Relaxed structures: Mg4VO5

In Mg4VO5, every V atom was replaced by Nb or Ta. Each began in the structure of Mg4VO5, and the atoms and the lattice relaxed within its symmetry.

Mg4VO5 (I4/m), spin-polarized, not the ground state, relaxed in r2SCAN:
{"group": "I4/m", "cell": {"a": 6.682, "c": 4.245}, "sites": [["Mg", "8h", 0.1013, 0.6997, 0.5], ["O", "2b", 0, 0, 0.5], ["O", "8h", 0.1032, 0.6948, 0], ["V", "2a", 0, 0, 0]]}

Mg4NbO5 (I4/m), relaxed in PBEsol:
{"group": "I4/m", "cell": {"a": 6.825, "c": 4.221}, "sites": [["Mg", "8h", 0.1045, 0.6964, 0.5], ["Nb", "2a", 0, 0, 0], ["O", "2b", 0, 0, 0.5], ["O", "8h", 0.1088, 0.6868, 0]]}

Mg4NbO5 (I4/m), relaxed in HSE06:
{"group": "I4/m", "cell": {"a": 6.882, "c": 4.159}, "sites": [["Mg", "8h", 0.1117, 0.6881, 0.5], ["Nb", "2a", 0, 0, 0], ["O", "2b", 0, 0, 0.5], ["O", "8h", 0.1126, 0.6823, 0]]}

Mg4TaO5 (I4/m), relaxed in PBEsol:
{"group": "I4/m", "cell": {"a": 6.836, "c": 4.224}, "sites": [["Mg", "8h", 0.1037, 0.6968, 0.5], ["O", "2b", 0, 0, 0.5], ["O", "8h", 0.1072, 0.6888, 0], ["Ta", "2a", 0, 0, 0]]}

Mg4TaO5 (I4/m), relaxed in HSE06:
{"group": "I4/m", "cell": {"a": 6.887, "c": 4.155}, "sites": [["Mg", "8h", 0.1124, 0.6877, 0.5], ["O", "2b", 0, 0, 0.5], ["O", "8h", 0.1118, 0.6828, 0], ["Ta", "2a", 0, 0, 0]]}
